Monoclinic Lu2Cr12As7 from first principles

The starting structure is that of Lu2Ni12As7 (P-6), with Ni replaced by Cr.

Method
VASP relaxed the atoms and the lattice in PBE, with PBE PAW potentials (Cr_pv, As, Lu_3), a 520 eV cutoff, Gaussian smearing of 0.1 eV and 3×3×7 k-points along the computed cell's own vectors. The spins are collinear and spin–orbit coupling is left out, so no moment has an orbital part. An atom's moment is the part within a sphere round it, so the atoms' moments needn't add up to the cell's. In a test, such moments on V to Ni lay typically 0.2 to 0.4 μB from measured ordered moments. In a test, a search of spin orders like the one below ended with antiparallel spins for three in four known antiferromagnets, and with parallel ones for seven in eight ferromagnets.

Computing times, on virtual CPUs of a shared server
Method | k-points | Work | Runs | Total CPU time
PBE (VASP) | 3×3×7 | 1 cell of 21 atoms, relaxed | 15 | 10 h
A total includes any relaxation, mostly from another method's geometry, and further runs for band edges, spin states, other properties or references, whose cells and meshes can differ.

The PBE formation energy is against the pure elements, each relaxed by the same method, and has no fitted corrections. In a test on known compounds, such values lay typically 0.05 eV per atom from measured enthalpies, and over 0.18 in one case of ten. It doesn't show whether the crystal is stable against other compounds.

Structure
The crystal is monoclinic, Pm (No. 6), with a = 9.729 Å, b = 3.798 Å, c = 9.776 Å, β = 119.5°. These and the sites are of the conventional cell, and the computed one has 21 atoms.

Element | Site | Position | Spin moment in PBE (μB)
Cr | 1a | 0.4552, 0, 0.9476 | −1.56
Cr | 1a | 0.5058, 0, 0.5540 | −1.74
Cr | 1a | 0.0456, 0, 0.4963 | 1.51
Cr | 1b | 0.3664, 1/2, 0.0961 | 2.03
Cr | 1b | 0.7228, 1/2, 0.6297 | 1.82
Cr | 1b | 0.9054, 1/2, 0.2744 | −1.86
Cr | 1a | 0.9351, 0, 0.7026 | −2.12
Cr | 1a | 0.7679, 0, 0.0705 | 2.09
Cr | 1a | 0.3009, 0, 0.2264 | −1.92
Cr | 1b | 0.2090, 1/2, 0.7562 | −2.56
Cr | 1b | 0.5520, 1/2, 0.7997 | 2.82
Cr | 1b | 0.2367, 1/2, 0.4468 | 2.75
As | 1a | 0.3314, 0, 0.6626 | −0.01
As | 1b | 0.6183, 1/2, 0.0940 | −0.02
As | 1b | 0.4662, 1/2, 0.3830 | 0.00
As | 1b | 0.9093, 1/2, 0.5295 | 0.02
As | 1a | 0.1952, 0, 0.9343 | 0.04
As | 1a | 0.7501, 0, 0.8112 | −0.04
As | 1a | 0.0611, 0, 1/4 | −0.01
Lu | 1a | 0.6640, 0, 0.3361 | −0.02
Lu | 1b | 0.0018, 1/2, 0.9987 | 0.01

Results
Net spin moment of the 21-atom cell: PBE gives 1.34 μB
Formation energy: PBE gives −0.251 eV/atom
Volume: PBE gives 14.96 Å³ per atom

In PBE the state given has antiparallel spins that don't cancel, and no gap or one of under 0.1 eV. Its spins started with sizes of 3 μB on Cr. The crystal was first relaxed from a start with parallel spins, and two other patterns of signs were then tried at that geometry. The lower lay 20 meV per atom of Cr below the first state, so it was relaxed in its turn and is the one given. The first had antiparallel spins that don't cancel, with a net moment of 8.37 μB for this cell. An order that wasn't tried may lie lower. The relaxation kept the symmetry of the atoms and their starting spins. Any distortions of under 0.02 Å were then averaged out. The crystal started in the space group P-6 and ended in Pm. That change may belong to this one state at 0 K, and need not be seen in a sample.